Relaxed structures: Y2CoSi2

Films of Y2CoSi2 with (010) faces were cut to different thicknesses. Each has the bulk's composition, and bare surfaces. Indices refer to the conventional cell of the ordered crystal (C2/m). The in-plane lattice was held at the bulk's, and all atoms relaxed.

Y2CoSi2 (C2/m), spin-polarized, relaxed in r2SCAN:
{"group": "C2/m", "cell": {"a": 10.426, "b": 4.151, "c": 9.995, "beta": 119.16}, "sites": [["Co", "4i", 0.228, 0.5, 0.3739], ["Si", "4i", 0.0013, 0.5, 0.8738], ["Si", "4i", 0.1552, 0.5, 0.565], ["Y", "4i", 0.0012, 0, 0.3281], ["Y", "4i", 0.1878, 0, 0.1028]]}

Y2CoSi2 (C2/m), spin-polarized, relaxed in PBEsol:
{"group": "C2/m", "cell": {"a": 10.364, "b": 4.084, "c": 9.892, "beta": 119.41}, "sites": [["Co", "4i", 0.2267, 0.5, 0.3799], ["Si", "4i", 0.0039, 0.5, 0.8723], ["Si", "4i", 0.1532, 0.5, 0.5667], ["Y", "4i", 0.0019, 0, 0.6719], ["Y", "4i", 0.1865, 0, 0.1054]]}

The (010) surface of Y2CoSi2 (C2/m), 4.1 Å film, spin-polarized, relaxed in r2SCAN:
20
Lattice="10.3475 -0.0287 0 -4.7223 8.8087 0 0 0 15.0418" pbc="T T F"
Y 4.543 1.544 6.307
Y 1.082 7.236 6.307
Y 1.025 3.546 6.387
Si 7.04 3.552 6.401
Si -1.415 5.228 6.401
Y 4.6 5.234 6.387
Si -0.548 1.06 6.884
Co 7.445 1.256 6.863
Co -1.82 7.524 6.863
Si 6.173 7.72 6.884
Co 5.715 3.105 8.179
Si 3.36 3.33 8.158
Si 2.265 5.45 8.158
Co -0.09 5.675 8.179
Si 6.12 0.809 8.641
Si -0.494 7.971 8.641
Y 1.788 0.844 8.655
Y 8.617 2.817 8.735
Y -2.992 5.963 8.735
Y 3.837 7.936 8.655

The (010) surface of Y2CoSi2 (C2/m), 4.1 Å film, spin-polarized, relaxed in PBEsol:
20
Lattice="10.2254 -0.0015 0 -4.6437 8.734 0 0 0 15.0418" pbc="T T F"
Y 4.454 1.542 6.396
Si 6.941 3.572 6.409
Si -1.359 5.161 6.409
Y 1.128 7.19 6.396
Y 1.042 3.538 6.455
Y 4.54 5.194 6.455
Si -0.545 1.047 6.799
Si 6.126 7.686 6.799
Co 7.418 1.374 6.948
Co -1.836 7.359 6.948
Co 5.599 2.991 8.094
Co -0.017 5.741 8.094
Si 3.335 3.319 8.243
Si 2.246 5.413 8.243
Y 1.749 0.828 8.587
Si 6.075 0.793 8.633
Y 8.562 2.823 8.646
Y -2.98 5.91 8.646
Si -0.493 7.94 8.633
Y 3.833 7.905 8.587

The (010) surface of Y2CoSi2 (C2/m), 6.1 Å film, spin-polarized, relaxed in r2SCAN:
30
Lattice="10.3475 -0.0287 0 -4.7223 8.8087 0 0 0 17.0837" pbc="T T F"
Si 9.782 1.012 6.497
Y 4.513 1.597 6.492
Si 6.904 3.545 6.457
Y 1.152 3.623 6.482
Si -1.279 5.235 6.457
Y 4.473 5.157 6.482
Y 1.113 7.183 6.492
Si -4.157 7.768 6.497
Co 7.432 1.274 6.655
Co -1.807 7.506 6.655
Si 6.29 0.661 8.542
Y 1.562 0.781 8.542
Y -1.517 2.895 8.542
Co 5.848 3.056 8.542
Si 3.371 3.262 8.542
Si 2.254 5.518 8.542
Co -0.222 5.724 8.542
Y 7.142 5.885 8.542
Y 4.063 7.999 8.542
Si -0.664 8.119 8.542
Co 7.432 1.274 10.429
Co -1.807 7.506 10.429
Si 9.782 1.012 10.587
Y 4.513 1.597 10.592
Si 6.904 3.545 10.626
Y 1.152 3.623 10.602
Si -1.279 5.235 10.626
Y 4.473 5.157 10.602
Y 1.113 7.183 10.592
Si -4.157 7.768 10.587

The (010) surface of Y2CoSi2 (C2/m), 6.1 Å film, spin-polarized, relaxed in PBEsol:
30
Lattice="10.2254 -0.0015 0 -4.6437 8.734 0 0 0 17.0837" pbc="T T F"
Si 9.576 1.003 6.449
Si -3.994 7.73 6.449
Y 4.45 1.584 6.474
Y 1.139 3.627 6.535
Si 6.861 3.555 6.531
Y 4.443 5.105 6.535
Si -1.28 5.177 6.531
Y 1.132 7.149 6.474
Co 7.282 1.337 6.757
Co -1.7 7.396 6.757
Si 6.22 0.647 8.542
Y 1.534 0.777 8.542
Y -1.456 2.845 8.542
Co 5.764 2.967 8.542
Si 3.341 3.234 8.542
Si 2.241 5.498 8.542
Co -0.182 5.766 8.542
Y 7.038 5.887 8.542
Y 4.048 7.955 8.542
Si -0.638 8.086 8.542
Co 7.282 1.337 10.327
Co -1.7 7.396 10.327
Y 1.139 3.627 10.549
Y 4.443 5.105 10.549
Si 9.576 1.003 10.635
Y 4.45 1.584 10.609
Si 6.861 3.555 10.552
Si -1.28 5.177 10.552
Y 1.132 7.149 10.609
Si -3.994 7.73 10.635

The (010) surface of Y2CoSi2 (C2/m), 8.2 Å film, spin-polarized, relaxed in r2SCAN:
40
Lattice="10.3475 -0.0287 0 -4.7223 8.8087 0 0 0 19.1255" pbc="T T F"
Y 1.096 3.633 6.405
Si 6.984 3.586 6.391
Y 4.529 5.147 6.405
Si -1.359 5.194 6.391
Y 4.563 1.539 6.525
Y 1.062 7.241 6.525
Si -0.556 1.054 6.562
Si 6.181 7.726 6.562
Co 7.47 1.356 6.706
Co -1.845 7.424 6.706
Co 5.757 3.215 8.333
Co -0.132 5.565 8.333
Si 3.353 3.283 8.363
Si 2.273 5.498 8.363
Y 1.557 0.731 8.601
Y -1.513 2.897 8.621
Y 7.138 5.883 8.621
Y 4.068 8.049 8.601
Si 6.454 0.924 8.658
Si -0.829 7.856 8.658
Y 4.325 1.493 10.504
Si 6.706 3.437 10.467
Y 1.255 3.659 10.525
Y 4.37 5.121 10.525
Si -1.081 5.343 10.467
Y 1.3 7.287 10.504
Si -0.54 1.107 10.762
Co 7.403 1.146 10.792
Co -1.778 7.634 10.792
Si 6.165 7.673 10.762
Co 5.69 3.005 12.42
Co -0.065 5.775 12.42
Y 8.597 2.822 12.601
Si 3.369 3.336 12.563
Si 2.257 5.444 12.563
Y -2.972 5.958 12.601
Y 1.716 0.757 12.721
Si 6.176 0.775 12.735
Si -0.551 8.005 12.735
Y 3.909 8.023 12.721

The (010) surface of Y2CoSi2 (C2/m), 8.2 Å film, spin-polarized, relaxed in PBEsol:
40
Lattice="10.2254 -0.0015 0 -4.6437 8.734 0 0 0 19.1255" pbc="T T F"
Si 6.945 3.545 6.369
Y 1.088 3.6 6.441
Y 4.494 5.132 6.441
Si -1.364 5.187 6.369
Si 9.571 0.993 6.52
Y 4.508 1.533 6.528
Y 1.073 7.199 6.528
Si -3.989 7.74 6.52
Co 7.311 1.369 6.83
Co -1.729 7.363 6.83
Co 5.692 3.212 8.293
Co -0.111 5.521 8.293
Si 3.329 3.276 8.384
Si 2.253 5.457 8.384
Y 1.544 0.741 8.6
Y -1.461 2.863 8.586
Y 7.043 5.87 8.586
Y 4.038 7.992 8.6
Si 6.353 0.94 8.735
Si -0.771 7.793 8.735
Si 6.664 3.425 10.39
Si -1.082 5.307 10.39
Y 4.252 1.504 10.54
Y 1.247 3.625 10.526
Y 4.335 5.107 10.526
Y 1.33 7.229 10.54
Si -0.538 1.09 10.742
Si 6.12 7.642 10.742
Co 7.324 1.153 10.832
Co -1.742 7.58 10.832
Co 5.705 2.996 12.296
Co -0.123 5.737 12.296
Y 8.508 2.832 12.598
Si 3.445 3.372 12.606
Si 2.136 5.36 12.606
Y -2.926 5.901 12.598
Y 1.703 0.766 12.685
Y 3.879 7.966 12.685
Si 6.071 0.819 12.756
Si -0.489 7.913 12.756
